Relaxed structures: Ga2AsSb

One point defect at a time was put into Ga2AsSb: Sb vacancy; As-on-Sb antisite. The perfect cell has 28 atoms. Its lattice was held, and the atoms relaxed.

A neutral Sb vacancy in Ga2AsSb (R3m), 28-atom cell, relaxed in PBE:
{"group": "R3", "cell": {"a": 11.206, "c": 20.748}, "sites": [["As", "3a", 0, 0, 0.9843], ["As", "9b", 0.0479, 0.815, 0.6488], ["As", "9b", 0.1393, 0.425, 0.9809], ["Ga", "3a", 0, 0, 0.3295], ["Ga", "3a", 0, 0, 0.8639], ["Ga", "9b", 0.0328, 0.8571, 0.5287], ["Ga", "9b", 0.0452, 0.8054, 0.0196], ["Ga", "9b", 0.1473, 0.4318, 0.3572], ["Ga", "9b", 0.1475, 0.4224, 0.8589], ["Sb", "9b", 0.0615, 0.8055, 0.1498], ["Sb", "9b", 0.1461, 0.4124, 0.4862]]}

A neutral As-on-Sb antisite in Ga2AsSb (R3m), 28-atom cell, relaxed in PBE:
{"group": "R3", "cell": {"a": 11.206, "c": 20.748}, "sites": [["As", "3a", 0, 0, 0.4822], ["As", "3a", 0, 0, 0.9817], ["As", "9b", 0.0464, 0.8108, 0.6472], ["As", "9b", 0.1439, 0.4299, 0.9833], ["Ga", "3a", 0, 0, 0.3584], ["Ga", "3a", 0, 0, 0.862], ["Ga", "9b", 0.0443, 0.8189, 0.5264], ["Ga", "9b", 0.0469, 0.8085, 0.0184], ["Ga", "9b", 0.1425, 0.4294, 0.3529], ["Ga", "9b", 0.1458, 0.4285, 0.8627], ["Sb", "9b", 0.051, 0.8099, 0.1484], ["Sb", "9b", 0.1422, 0.4257, 0.4827]]}
